Crystal record: Ti3MoC2N2 (Cmmm)

This crystal was modelled from Ti3NbC2N2 (Cmmm; itself made from TiN by substitution) by replacing Nb by Mo.

How was it computed?
Our DFT code relaxed the cell in r2SCAN, with our DFT code's soft PAW datasets, plane waves to 500 eV, Gaussian smearing of 0.1 eV. A copy was also relaxed with PBEsol (our DFT code).

Computing times, on virtual CPUs of a shared AMD EPYC server
Method | k-points | One run
r2SCAN (our DFT code) | 7×7×11 | 41 s on 1 CPU
PBEsol (our DFT code) | 7×7×11 | 30 s on 1 CPU
r2SCAN+SOC (our DFT code) | 7×7×11 | 79 s on 2 CPUs
r2SCAN-L (VASP) | 7×7×11 | not given
HSE06 (our DFT code) | 6×6×9 | 70 s on 2 CPUs
HISS (our DFT code) | 6×6×9 | 69 s on 2 CPUs
One run is the wall time to compute the 8-atom cell from scratch, at fixed geometry with those k-points, plus any analysis of its bands, orbitals and charges, which differs between methods.

The formation energy's elemental references include diamond-cubic C. The resistivity is only the part that phonons cause in a perfect, ordered crystal, by the Boltzmann equation with harmonic phonons and no thermal expansion. In tests, half of 74 compounds measured 1.1 to 2 times r2SCAN's value, or 1.2 to 2.1 times PBEsol's, in part from their defects. A quarter measured more, carbides often several times as much, and a few about a third less than was computed. The mean over directions is the inverse of the mean conductivity, and is near a polycrystal's value.

Where are the atoms?
Orthorhombic, Cmmm (No. 65), with a = 6.050 Å, b = 8.604 Å, c = 3.027 Å
C 4h (0.253, 0, 1/2)
N 4i (0, 0.254, 0)
Ti 2b (0, 1/2, 0), 4f (1/4, 1/4, 1/2)
Mo 2a (0, 0, 0)

What is known of its stability?
At 0 K, r2SCAN finds no imaginary vibration in a supercell of 128 atoms.

What does the calculation predict?
Formation energy (eV/atom): r2SCAN gives −1.232, PBEsol gives −1.196
Volume per atom (Å³): r2SCAN gives 9.85, PBEsol gives 9.64
Resistivity from phonons at 300 K (mean over directions), in μΩ cm: r2SCAN gives 33.1, PBEsol gives 27.4
Bulk modulus (GPa): PBEsol gives 307

It has no band gap in r2SCAN, and the states at the Fermi level are mainly Ti d and Mo d. It has none in HSE06 or HISS either. The tight-binding model GFN1-xTB disagrees on the bulk modulus, giving 227 GPa.